Relaxed structures: Cu2O

A uniaxial stress strained Cu2O along [110]. Positive strain is tensile. The atoms and the rest of the lattice relaxed, so that the only stress is the imposed one.

Cu2O (Pn-3m), relaxed in PBEsol (GPAW):
{"group": "Pn-3m", "origin": 2, "cell": {"a": 4.249}, "sites": [["Cu", "4c", 0, 0, 0.5], ["O", "2a", 0.25, 0.25, 0.25]]}

Cu2O (Pn-3m), +1.5% uniaxial strain along [110], relaxed in PBEsol (GPAW):
{"group": "Cmme", "cell": {"a": 5.938, "b": 6.099, "c": 4.236}, "sites": [["Cu", "4d", 0, 0, 0.5], ["Cu", "4e", 0.25, 0.25, 0], ["O", "4g", 0, 0.25, 0.7436]]}

Cu2O (Pn-3m), +3% uniaxial strain along [110], relaxed in PBEsol (GPAW):
{"group": "Cmme", "cell": {"a": 5.871, "b": 6.189, "c": 4.218}, "sites": [["Cu", "4d", 0, 0, 0.5], ["Cu", "4e", 0.25, 0.25, 0], ["O", "4g", 0, 0.25, 0.7372]]}

Cu2O (Pn-3m), +4.5% uniaxial strain along [110], relaxed in PBEsol (GPAW):
{"group": "Cmme", "cell": {"a": 5.813, "b": 6.279, "c": 4.193}, "sites": [["Cu", "4d", 0, 0, 0.5], ["Cu", "4e", 0.25, 0.25, 0], ["O", "4g", 0, 0.25, 0.731]]}

Cu2O (Pn-3m), +4.5% uniaxial strain along [110], other dimensions held, relaxed in PBEsol (GPAW):
{"group": "Cmme", "cell": {"a": 6.008, "b": 6.279, "c": 4.249}, "sites": [["Cu", "4d", 0, 0, 0.5], ["Cu", "4e", 0.25, 0.25, 0], ["O", "4g", 0, 0.25, 0.7398]]}
